Relaxed structures: WO3

A uniaxial stress strained WO3 along [100]. Positive strain is tensile. The atoms and the rest of the lattice relaxed, so that the only stress is the imposed one.

WO3 (P21/c), -1% uniaxial strain along [100], relaxed in PBE (VASP):
{"group": "P2_1/c", "cell": {"a": 7.655, "b": 7.573, "c": 7.867, "beta": 90.16}, "sites": [["O", "4e", 0.0087, 0.2388, 0.5042], ["O", "4e", 0.0158, 0.501, 0.2619], ["O", "4e", 0.243, 0.7361, 0.7528], ["O", "4e", 0.257, 0.233, 0.252], ["O", "4e", 0.4855, 0.5003, 0.2375], ["O", "4e", 0.4917, 0.7385, 0.5047], ["W", "4e", 0.022, 0.2434, 0.7785], ["W", "4e", 0.4792, 0.7418, 0.7789]]}

WO3 (P21/c), +1% uniaxial strain along [100], relaxed in PBE (VASP):
{"group": "P2_1/c", "cell": {"a": 7.81, "b": 7.548, "c": 7.817, "beta": 90.01}, "sites": [["O", "4e", 0.0011, 0.5001, 0.2497], ["O", "4e", 0.0111, 0.7497, 0.4959], ["O", "4e", 0.2419, 0.249, 0.2468], ["O", "4e", 0.2581, 0.7487, 0.7468], ["O", "4e", 0.4889, 0.2486, 0.496], ["O", "4e", 0.4987, 0.5004, 0.2511], ["W", "4e", 0.0293, 0.7496, 0.7246], ["W", "4e", 0.4707, 0.2483, 0.7246]]}

WO3 (P21/c), +2% uniaxial strain along [100], relaxed in PBE (VASP):
{"group": "P2_1/c", "cell": {"a": 7.887, "b": 7.541, "c": 7.765, "beta": 90.0}, "sites": [["O", "4e", 0.0002, 0.0004, 0.7425], ["O", "4e", 0.0109, 0.7424, 0.4962], ["O", "4e", 0.2425, 0.2498, 0.2468], ["O", "4e", 0.2575, 0.7497, 0.2468], ["O", "4e", 0.4891, 0.2425, 0.4961], ["O", "4e", 0.4999, 0.5004, 0.7427], ["W", "4e", 0.0319, 0.7489, 0.2275], ["W", "4e", 0.4681, 0.2493, 0.2275]]}

WO3 (P21/c), +2% uniaxial strain along [100], other dimensions held, relaxed in PBE (VASP):
{"group": "P2_1/c", "cell": {"a": 7.887, "b": 7.551, "c": 7.869, "beta": 90.01}, "sites": [["O", "4e", 0, 0, 0.7495], ["O", "4e", 0.0121, 0.7495, 0.4971], ["O", "4e", 0.2428, 0.25, 0.7465], ["O", "4e", 0.2572, 0.75, 0.7465], ["O", "4e", 0.4878, 0.2492, 0.4972], ["O", "4e", 0.5, 0, 0.2492], ["W", "4e", 0.0312, 0.75, 0.7241], ["W", "4e", 0.4688, 0.2499, 0.7244]]}
